Relaxed structures: Ca3Pt2Ga4

In Ca3Pt2Ga4, one Pt atom in 6 was replaced by Al, Co or Au. All runs used one cell of 27 atoms, in which the atoms and the lattice relaxed.

Ca3Pt2Ga4 (C2/m), relaxed in r2SCAN:
{"group": "C2/m", "cell": {"a": 10.83, "b": 4.256, "c": 8.876, "beta": 109.76}, "sites": [["Ca", "2a", 0, 0, 0], ["Ca", "4i", 0.1217, 0.5, 0.6899], ["Ga", "4i", 0.1264, 0, 0.43], ["Ga", "4i", 0.2264, 0.5, 0.0622], ["Pt", "4i", 0.1625, 0.5, 0.3063]]}

Ca3Pt2Ga4 (C2/m), relaxed in PBEsol:
{"group": "C2/m", "cell": {"a": 10.63, "b": 4.272, "c": 8.821, "beta": 112.42}, "sites": [["Ca", "2a", 0, 0, 0], ["Ca", "4i", 0.1299, 0.5, 0.6858], ["Ga", "4i", 0.1203, 0, 0.4288], ["Ga", "4i", 0.222, 0.5, 0.0595], ["Pt", "4i", 0.1529, 0.5, 0.3001]]}

Ca3Pt2Ga4 (C2/m), relaxed in HSE06:
{"group": "C2/m", "cell": {"a": 10.86, "b": 4.287, "c": 8.933, "beta": 110.04}, "sites": [["Ca", "2a", 0, 0, 0], ["Ca", "4i", 0.1221, 0.5, 0.6899], ["Ga", "4i", 0.1284, 0, 0.43], ["Ga", "4i", 0.2257, 0.5, 0.063], ["Pt", "4i", 0.1614, 0.5, 0.3057]]}

Al substituting for Pt in Ca3Pt2Ga4 (C2/m), 1 in 6, relaxed in r2SCAN:
27
Lattice="-5.4369 -6.4407 -0.1605 -5.4369 6.4407 -0.1605 3.1004 0 -8.2216" pbc="T T T"
Ca -2.332 -2.202 -8.295
Ca -2.332 2.202 -8.295
Ga -5.501 -2.142 -7.949
Ga -5.501 2.142 -7.949
Ga -0.127 0 -7.809
Ca -4.653 -4.305 -5.886
Ca -4.653 4.305 -5.886
Pt -1.516 -4.313 -5.767
Ca -4.64 0 -5.844
Pt -1.531 0 -5.75
Pt -1.516 4.313 -5.767
Ga -7.876 0 -5.054
Ga -2.338 -2.168 -4.826
Ga -2.338 2.168 -4.826
Ga -5.37 -2.217 -3.75
Ga -5.37 2.217 -3.75
Ga 0.01 0 -3.564
Pt -6.245 -4.3 -2.75
Al -6.198 0 -2.762
Pt -6.245 4.3 -2.75
Ca -3.158 -4.285 -2.692
Ca -3.035 0 -2.689
Ca -3.158 4.285 -2.692
Ga -7.72 0 -0.724
Ga -2.298 -2.147 -0.614
Ga -2.298 2.147 -0.614
Ca -0.017 0 -0.019

Al substituting for Pt in Ca3Pt2Ga4 (C2/m), 1 in 6, relaxed in PBEsol:
27
Lattice="-5.3484 -6.4619 -0.086 -5.3484 6.4619 -0.086 3.1593 0 -8.1078" pbc="T T T"
Ca -2.196 -2.229 -8.1
Ca -2.196 2.229 -8.1
Ga -5.331 -2.146 -7.728
Ga -0.062 0 -7.689
Ga -5.331 2.146 -7.728
Ca -4.565 -4.322 -5.705
Ca -4.557 0 -5.654
Ca -4.565 4.322 -5.705
Pt -1.461 -4.33 -5.646
Pt -1.488 0 -5.65
Pt -1.461 4.33 -5.646
Ga -7.75 0 -4.865
Ga -2.287 -2.175 -4.702
Ga -2.287 2.175 -4.702
Ga -5.171 -2.224 -3.593
Ga -5.171 2.224 -3.593
Ga 0.119 0 -3.495
Pt -6.055 -4.315 -2.599
Ca -3 -4.311 -2.615
Al -5.995 0 -2.606
Ca -2.879 0 -2.621
Pt -6.055 4.315 -2.599
Ca -3 4.311 -2.615
Ga -2.255 -2.152 -0.582
Ga -7.552 0 -0.598
Ga -2.255 2.152 -0.582
Ca -0.021 0 -0.03

Al substituting for Pt in Ca3Pt2Ga4 (C2/m), 1 in 6, relaxed in HSE06:
27
Lattice="-5.4588 -6.4933 -0.1615 -5.4588 6.4933 -0.1615 3.1122 0 -8.2448" pbc="T T T"
Ca -2.345 -2.221 -8.318
Ca -2.345 2.221 -8.318
Ga -5.532 -2.159 -7.958
Ga -5.532 2.159 -7.958
Ga -0.137 0 -7.812
Ca -4.676 -4.337 -5.905
Ca -4.663 0 -5.856
Ca -4.676 4.337 -5.905
Pt -1.527 -4.35 -5.771
Pt -1.546 0 -5.751
Pt -1.527 4.35 -5.771
Ga -7.918 0 -5.094
Ga -2.346 -2.189 -4.837
Ga -2.346 2.189 -4.837
Ga -5.38 -2.248 -3.758
Ga -5.38 2.248 -3.758
Ga 0.007 0 -3.579
Pt -6.265 -4.341 -2.763
Al -6.206 0 -2.78
Pt -6.265 4.341 -2.763
Ca -3.159 -4.328 -2.703
Ca -3.046 0 -2.694
Ca -3.159 4.328 -2.703
Ga -7.748 0 -0.732
Ga -2.309 -2.164 -0.631
Ga -2.309 2.164 -0.631
Ca -0.023 0 -0.038

Co substituting for Pt in Ca3Pt2Ga4 (C2/m), 1 in 6, relaxed in r2SCAN:
27
Lattice="-5.4305 -6.3787 -0.1526 -5.4305 6.3787 -0.1526 3.1075 0 -8.2048" pbc="T T T"
Ca -7.729 0 -8.447
Ca -2.3 -2.175 -8.3
Ca -2.3 2.175 -8.3
Ga -5.435 -2.102 -7.94
Ga -5.435 2.102 -7.94
Ga -0.053 0 -7.77
Ca -4.584 0 -5.885
Pt -1.504 -4.266 -5.797
Ca -4.613 -4.235 -5.835
Pt -1.512 0 -5.769
Ca -4.613 4.235 -5.835
Pt -1.504 4.266 -5.797
Ga -7.69 0 -4.867
Ga -2.303 -2.135 -4.792
Ga -2.303 2.135 -4.792
Ga -5.49 -2.024 -3.651
Ga -5.49 2.024 -3.651
Ga -0.073 0 -3.542
Co -6.33 0 -2.876
Pt -6.255 -4.216 -2.756
Pt -6.255 4.216 -2.756
Ca -3.177 -4.248 -2.665
Ca -3.193 0 -2.659
Ca -3.177 4.248 -2.665
Ga -7.583 0 -0.875
Ga -2.27 -2.118 -0.591
Ga -2.27 2.118 -0.591

Co substituting for Pt in Ca3Pt2Ga4 (C2/m), 1 in 6, relaxed in PBEsol:
27
Lattice="-5.3296 -6.3726 0.0024 -5.3296 6.3726 0.0024 3.2823 0 -8.1449" pbc="T T T"
Ca -2.042 -2.161 -8.126
Ca -7.369 0 -8.108
Ca -2.042 2.161 -8.126
Ga -5.172 -2.104 -7.67
Ga 0.102 0 -7.67
Ga -5.172 2.104 -7.67
Pt -1.394 -4.263 -5.714
Pt -1.385 0 -5.681
Pt -1.394 4.263 -5.714
Ca -4.453 -4.229 -5.575
Ca -4.41 0 -5.629
Ca -4.453 4.229 -5.575
Ga -2.163 -2.135 -4.652
Ga -2.163 2.135 -4.652
Ga -7.385 0 -4.533
Ga 0.079 0 -3.472
Ga -5.259 -2.018 -3.433
Ga -5.259 2.018 -3.433
Ca -2.953 -4.241 -2.555
Ca -2.958 0 -2.558
Ca -2.953 4.241 -2.555
Pt -5.995 -4.215 -2.461
Co -6.019 0 -2.504
Pt -5.995 4.215 -2.461
Ga -7.418 0 -0.6
Ga -2.184 -2.117 -0.488
Ga -2.184 2.117 -0.488

Co substituting for Pt in Ca3Pt2Ga4 (C2/m), 1 in 6, relaxed in HSE06:
27
Lattice="-5.4451 -6.4032 -0.109 -5.4451 6.4032 -0.109 3.1841 0 -8.2921" pbc="T T T"
Ca -2.244 -2.172 -8.368
Ca -7.686 0 -8.442
Ca -2.244 2.172 -8.368
Ga -5.406 -2.113 -7.956
Ga -5.406 2.113 -7.956
Ga -0.005 0 -7.834
Pt -1.483 -4.283 -5.862
Ca -4.538 0 -5.901
Pt -1.483 4.283 -5.862
Ca -4.59 -4.251 -5.841
Pt -1.474 0 -5.824
Ca -4.59 4.251 -5.841
Ga -2.235 -2.147 -4.813
Ga -7.567 0 -4.795
Ga -2.235 2.147 -4.813
Ga -5.529 -2.015 -3.642
Ga -0.085 0 -3.562
Ga -5.529 2.015 -3.642
Co -6.278 0 -2.76
Ca -3.157 -4.27 -2.657
Pt -6.244 -4.225 -2.708
Ca -3.173 0 -2.659
Pt -6.244 4.225 -2.708
Ca -3.157 4.27 -2.657
Ga -7.605 0 -0.804
Ga -2.258 -2.128 -0.58
Ga -2.258 2.128 -0.58

Au substituting for Pt in Ca3Pt2Ga4 (C2/m), 1 in 6, relaxed in r2SCAN:
27
Lattice="-5.416 -6.4123 -0.1246 -5.416 6.4123 -0.1246 3.1425 0 -8.2855" pbc="T T T"
Ca -2.279 -2.145 -8.367
Ca -2.279 2.145 -8.367
Ga -5.452 -2.14 -7.95
Ga -5.452 2.14 -7.95
Ga -0.028 0 -7.843
Ca -4.577 -4.283 -5.889
Ca -4.577 4.283 -5.889
Pt -1.471 -4.283 -5.793
Ca -4.594 0 -5.839
Pt -1.486 0 -5.822
Pt -1.471 4.283 -5.793
Ga -7.797 0 -5.045
Ga -2.265 -2.142 -4.814
Ga -2.265 2.142 -4.814
Ga -5.377 -2.197 -3.745
Ga -5.377 2.197 -3.745
Ga 0.028 0 -3.609
Pt -6.203 -4.289 -2.708
Ca -3.109 -4.281 -2.67
Au -6.149 0 -2.663
Ca -3.057 0 -2.672
Pt -6.203 4.289 -2.708
Ca -3.109 4.281 -2.67
Ga -7.718 0 -0.651
Ga -2.269 -2.147 -0.586
Ga -2.269 2.147 -0.586
Ca -0.018 0 -0.05

Au substituting for Pt in Ca3Pt2Ga4 (C2/m), 1 in 6, relaxed in PBEsol:
27
Lattice="-5.3263 -6.4286 -0.0301 -5.3263 6.4286 -0.0301 3.2324 0 -8.175" pbc="T T T"
Ca -2.099 -2.163 -8.156
Ca -2.099 2.163 -8.156
Ga -5.247 -2.141 -7.714
Ga 0.082 0 -7.696
Ga -5.247 2.141 -7.714
Ca -4.483 -4.292 -5.67
Pt -1.409 -4.29 -5.687
Pt -1.429 0 -5.712
Ca -4.483 4.292 -5.67
Pt -1.409 4.29 -5.687
Ca -4.498 0 -5.624
Ga -7.636 0 -4.825
Ga -2.209 -2.147 -4.686
Ga -2.209 2.147 -4.686
Ga -5.164 -2.198 -3.565
Ga -5.164 2.198 -3.565
Ga 0.133 0 -3.53
Ca -2.936 -4.295 -2.588
Ca -2.889 0 -2.59
Ca -2.936 4.295 -2.588
Pt -5.997 -4.296 -2.518
Au -5.95 0 -2.49
Pt -5.997 4.296 -2.518
Ga -2.203 -2.149 -0.529
Ga -7.538 0 -0.497
Ga -2.203 2.149 -0.529
Ca -0.012 0 -0.042

Au substituting for Pt in Ca3Pt2Ga4 (C2/m), 1 in 6, relaxed in HSE06:
27
Lattice="-5.4381 -6.4567 -0.1165 -5.4381 6.4567 -0.1165 3.1685 0 -8.323" pbc="T T T"
Ca -2.275 -2.162 -8.388
Ca -2.275 2.162 -8.388
Ga -5.47 -2.154 -7.961
Ga -5.47 2.154 -7.961
Ga -0.02 0 -7.864
Ca -4.588 -4.312 -5.907
Ca -4.588 4.312 -5.907
Pt -1.476 -4.315 -5.812
Ca -4.613 0 -5.85
Pt -1.49 0 -5.843
Pt -1.476 4.315 -5.812
Ga -7.827 0 -5.064
Ga -2.25 -2.158 -4.829
Ga -2.25 2.158 -4.829
Ga -5.405 -2.219 -3.751
Ga -5.405 2.219 -3.751
Ga 0.034 0 -3.628
Pt -6.218 -4.323 -2.709
Ca -3.116 -4.314 -2.676
Au -6.161 0 -2.66
Ca -3.053 0 -2.679
Pt -6.218 4.323 -2.709
Ca -3.116 4.314 -2.676
Ga -2.273 -2.164 -0.597
Ga -7.741 0 -0.642
Ga -2.273 2.164 -0.597
Ca -0.019 0 -0.058
